Computed properties of PbTa2O6 (R3)

This crystal was modelled from PbNb2O6 (R3) by replacing Nb by Ta.

PBE: plane-wave DFT (VASP), gave the structure
HSE06@PBE: hybrid DFT (GPAW), at the PBE geometry
MACE-MPA-0: machine-learned potential, relaxed for itself

Computing times, on virtual CPUs of a shared server
Method | k-points | One run
PBE (VASP) | 3×3×3 | not given
MS2 (GPAW) | 3×3×3 | 37 min on 8 CPUs
HSE06@PBE (GPAW) | 2×2×2 | 4.7 min on 8 CPUs
MACE-MPA-0 | n/a | under 1 s on 1 CPU
One run is the wall time to compute the 27-atom cell from scratch, at fixed geometry with those k-points, plus any analysis of its bands, orbitals and charges, which differs between methods.

The relaxed crystal lies within 0.1 Å of the higher symmetry R3m. In a test of crystals so near a higher symmetry, about one in twenty had stopped over 1 meV per atom short of its minimum. Spin-orbit coupling is left out of the properties listed below, though the crystal holds Pb.

Trigonal, R3 (No. 146, hexagonal axes), with a = 10.697 Å, c = 11.501 Å
O 9b (0.2849, 0.0004, 0.3243), 9b (0.2853, 0.2845, 0.3252), 9b (0.0955, 0.1910, 0.1364), 9b (0.3615, 0.1807, 0.1286), 9b (0.1933, 0.0967, 0.5143), 9b (0.5144, 0.0288, 0.1875)
Ta 9b (0.0166, 0.3343, 0.1554), 9b (0.3172, 0.3330, 0.1595)
Pb 3a (0, 0, 0.0033), 3a (0, 0, 0.6443), 3a (0, 0, 0.3193)

Ta has 6 O at 1.94 to 2.10 Å.

At 0 K, MACE-MPA-0 finds it unstable, with imaginary vibration at the zone centre (down to 33i cm⁻¹).

Band gap (eV): PBE gives 3.03, HSE06@PBE gives 4.74
Formation energy (eV/atom): PBE gives −2.550, MACE-MPA-0 gives −2.718
Volume per atom (Å³): PBE gives 14.07, MACE-MPA-0 gives 14.04
Bulk modulus (GPa): MACE-MPA-0 gives 81
Harmonic-mean electron mass (m_e): PBE gives 1.160
Harmonic-mean hole mass (m_e): PBE gives 2.39

In PBE the gap is indirect; the valence edge is mainly O p; the conduction edge is mainly Ta d.